TiMoCu2 (Pmmm)

The starting structure is that of TaRu (P4/mmm), with Ta replaced by equal parts of Ti and Mo and Ru replaced by Cu in one ordered arrangement.

How was it computed?
We optimised the atoms and lattice with plane-wave PBEsol in our DFT code, keeping the symmetry. For comparison we relaxed it with the machine-learned potential PET-OMat-S.

Computing times, on virtual CPUs of a shared Intel Xeon (Granite Rapids) server
Method | k-points | One run
PBEsol (our DFT code) | 14×9×7 | 61 s on 1 CPU
r2SCAN (our DFT code) | 14×9×7 | 52 s on 1 CPU
PET-OMat-S | n/a | under 1 s on 1 CPU
One run is the wall time to compute the 4-atom cell from scratch, at fixed geometry with those k-points, plus any analysis of its bands, orbitals and charges, which differs between methods.

PBEsol: This metal's phonons change too much with the k-mesh or smearing to give. The plasma energy is the unscreened one, from the bands' slopes on the Fermi surface, which was sampled on a fine grid of its own, and not on the k-mesh. It is not the plasmon's energy, which is shifted by transitions between bands. Among metals that have been measured, Drude fits to optical data mostly come within 10% of such values for simple and noble metals. They are up to about 40% lower for transition metals and their compounds, and lower still for strongly correlated ones. The mean over directions is a root mean square. The resistivity is only the part that phonons cause in a perfect, ordered crystal, by the Boltzmann equation with harmonic phonons and no thermal expansion. In tests, half of 39 compounds measured 1.2 to 2 times PBEsol's, in part from their defects. A third measured more, carbides often several times as much, and a few somewhat less. The mean over directions is the inverse of the mean conductivity, and is near a polycrystal's value.

Where are the atoms?
data_TiMoCu2
_symmetry_space_group_name_H-M 'Pmmm'
_symmetry_Int_Tables_number 47
_cell_length_a 2.652
_cell_length_b 3.888
_cell_length_c 5.197
_cell_angle_alpha 90
_cell_angle_beta 90
_cell_angle_gamma 90
loop_
_atom_site_label
_atom_site_fract_x
_atom_site_fract_y
_atom_site_fract_z
Ti1 0.5 0.5 0.5
Cu1 0 0 0.2467
Mo1 0.5 0.5 0

What is known of its stability?
At 0 K, PBEsol finds no imaginary vibration in a supercell of 96 atoms. In PBEsol it is unstable against its elements.

What does the calculation predict?
Formation energy (eV/atom): PBEsol gives 0.069, PET-OMat-S gives 0.075
Volume per atom (Å³): PBEsol gives 13.40, PET-OMat-S gives 13.93
Resistivity from phonons at 300 K (mean over directions), in μΩ cm: PBEsol gives 23.4
Drude plasma energy (mean over directions), in eV: PBEsol gives 6.20

It has no band gap in PBEsol, and the states at the Fermi level are mainly Mo d and Ti d. Local-orbital vdW-DF2 in the program SIESTA disagrees on the volume per atom, giving 14.97 Å³. The force field EAM has no result, as it relaxes the crystal to another structure.